Relaxed structures: ScZrRhCu

Hydrostatic pressure was applied to ScZrRhCu. The atoms and the lattice relaxed at each pressure.

ScZrRhCu (F-43m), relaxed in LDA (VASP):
{"group": "F-43m", "cell": {"a": 6.392}, "sites": [["Cu", "4d", 0.25, 0.25, 0.75], ["Rh", "4c", 0.25, 0.25, 0.25], ["Sc", "4a", 0, 0, 0], ["Zr", "4b", 0, 0, 0.5]]}

ScZrRhCu (F-43m), relaxed in TM (VASP):
{"group": "F-43m", "cell": {"a": 6.48}, "sites": [["Cu", "4c", 0.25, 0.25, 0.25], ["Rh", "4d", 0.25, 0.25, 0.75], ["Sc", "4a", 0, 0, 0], ["Zr", "4b", 0, 0, 0.5]]}

ScZrRhCu (F-43m), relaxed in r2SCAN+D3(BJ)-ATM (our DFT code):
{"group": "F-43m", "cell": {"a": 6.481}, "sites": [["Cu", "4c", 0.25, 0.25, 0.25], ["Rh", "4d", 0.25, 0.25, 0.75], ["Sc", "4a", 0, 0, 0], ["Zr", "4b", 0, 0, 0.5]]}

ScZrRhCu (F-43m), at 3 GPa, relaxed in r2SCAN (our DFT code):
{"group": "F-43m", "cell": {"a": 6.458}, "sites": [["Cu", "4d", 0.25, 0.25, 0.75], ["Rh", "4c", 0.25, 0.25, 0.25], ["Sc", "4a", 0, 0, 0], ["Zr", "4b", 0, 0, 0.5]]}

ScZrRhCu (F-43m), at 3 GPa, relaxed in PBEsol (our DFT code):
{"group": "F-43m", "cell": {"a": 6.404}, "sites": [["Cu", "4d", 0.25, 0.25, 0.75], ["Rh", "4c", 0.25, 0.25, 0.25], ["Sc", "4a", 0, 0, 0], ["Zr", "4b", 0, 0, 0.5]]}

ScZrRhCu (F-43m), at 3 GPa, relaxed in LDA (VASP):
{"group": "F-43m", "cell": {"a": 6.351}, "sites": [["Cu", "4c", 0.25, 0.25, 0.25], ["Rh", "4d", 0.25, 0.25, 0.75], ["Sc", "4a", 0, 0, 0], ["Zr", "4b", 0, 0, 0.5]]}

ScZrRhCu (F-43m), at 3 GPa, relaxed in r2SCAN+D3(BJ)-ATM (our DFT code):
{"group": "F-43m", "cell": {"a": 6.437}, "sites": [["Cu", "4d", 0.25, 0.25, 0.75], ["Rh", "4c", 0.25, 0.25, 0.25], ["Sc", "4a", 0, 0, 0], ["Zr", "4b", 0, 0, 0.5]]}

ScZrRhCu (F-43m), at 3 GPa, relaxed in HSE06 (our DFT code):
{"group": "F-43m", "cell": {"a": 6.467}, "sites": [["Cu", "4d", 0.25, 0.25, 0.75], ["Rh", "4c", 0.25, 0.25, 0.25], ["Sc", "4a", 0, 0, 0], ["Zr", "4b", 0, 0, 0.5]]}

ScZrRhCu (F-43m), at 6 GPa, relaxed in r2SCAN (our DFT code):
{"group": "F-43m", "cell": {"a": 6.416}, "sites": [["Cu", "4d", 0.25, 0.25, 0.75], ["Rh", "4c", 0.25, 0.25, 0.25], ["Sc", "4a", 0, 0, 0], ["Zr", "4b", 0, 0, 0.5]]}

ScZrRhCu (F-43m), at 6 GPa, relaxed in PBEsol (our DFT code):
{"group": "F-43m", "cell": {"a": 6.364}, "sites": [["Cu", "4d", 0.25, 0.25, 0.75], ["Rh", "4c", 0.25, 0.25, 0.25], ["Sc", "4a", 0, 0, 0], ["Zr", "4b", 0, 0, 0.5]]}

ScZrRhCu (F-43m), at 6 GPa, relaxed in LDA (VASP):
{"group": "F-43m", "cell": {"a": 6.313}, "sites": [["Cu", "4c", 0.25, 0.25, 0.25], ["Rh", "4d", 0.25, 0.25, 0.75], ["Sc", "4a", 0, 0, 0], ["Zr", "4b", 0, 0, 0.5]]}

ScZrRhCu (F-43m), at 6 GPa, relaxed in TM (VASP):
{"group": "F-43m", "cell": {"a": 6.396}, "sites": [["Cu", "4c", 0.25, 0.25, 0.25], ["Rh", "4d", 0.25, 0.25, 0.75], ["Sc", "4a", 0, 0, 0], ["Zr", "4b", 0, 0, 0.5]]}

ScZrRhCu (F-43m), at 6 GPa, relaxed in r2SCAN+D3(BJ)-ATM (our DFT code):
{"group": "F-43m", "cell": {"a": 6.397}, "sites": [["Cu", "4d", 0.25, 0.25, 0.75], ["Rh", "4c", 0.25, 0.25, 0.25], ["Sc", "4a", 0, 0, 0], ["Zr", "4b", 0, 0, 0.5]]}

ScZrRhCu (F-43m), at 6 GPa, relaxed in HSE06 (our DFT code):
{"group": "F-43m", "cell": {"a": 6.426}, "sites": [["Cu", "4c", 0.25, 0.25, 0.25], ["Rh", "4d", 0.25, 0.25, 0.75], ["Sc", "4a", 0, 0, 0], ["Zr", "4b", 0, 0, 0.5]]}

ScZrRhCu (F-43m), at 12 GPa, relaxed in r2SCAN (our DFT code):
{"group": "F-43m", "cell": {"a": 6.342}, "sites": [["Cu", "4d", 0.25, 0.25, 0.75], ["Rh", "4c", 0.25, 0.25, 0.25], ["Sc", "4a", 0, 0, 0], ["Zr", "4b", 0, 0, 0.5]]}

ScZrRhCu (F-43m), at 12 GPa, relaxed in PBEsol (our DFT code):
{"group": "F-43m", "cell": {"a": 6.291}, "sites": [["Cu", "4c", 0.25, 0.25, 0.25], ["Rh", "4d", 0.25, 0.25, 0.75], ["Sc", "4a", 0, 0, 0], ["Zr", "4b", 0, 0, 0.5]]}

ScZrRhCu (F-43m), at 12 GPa, relaxed in LDA (VASP):
{"group": "F-43m", "cell": {"a": 6.244}, "sites": [["Cu", "4d", 0.25, 0.25, 0.75], ["Rh", "4c", 0.25, 0.25, 0.25], ["Sc", "4a", 0, 0, 0], ["Zr", "4b", 0, 0, 0.5]]}

ScZrRhCu (F-43m), at 12 GPa, relaxed in TM (VASP):
{"group": "F-43m", "cell": {"a": 6.324}, "sites": [["Cu", "4d", 0.25, 0.25, 0.75], ["Rh", "4c", 0.25, 0.25, 0.25], ["Sc", "4a", 0, 0, 0], ["Zr", "4b", 0, 0, 0.5]]}

ScZrRhCu (F-43m), at 12 GPa, relaxed in r2SCAN+D3(BJ)-ATM (our DFT code):
{"group": "F-43m", "cell": {"a": 6.324}, "sites": [["Cu", "4d", 0.25, 0.25, 0.75], ["Rh", "4c", 0.25, 0.25, 0.25], ["Sc", "4a", 0, 0, 0], ["Zr", "4b", 0, 0, 0.5]]}

ScZrRhCu (F-43m), at 12 GPa, relaxed in HSE06 (our DFT code):
{"group": "F-43m", "cell": {"a": 6.351}, "sites": [["Cu", "4d", 0.25, 0.25, 0.75], ["Rh", "4c", 0.25, 0.25, 0.25], ["Sc", "4a", 0, 0, 0], ["Zr", "4b", 0, 0, 0.5]]}
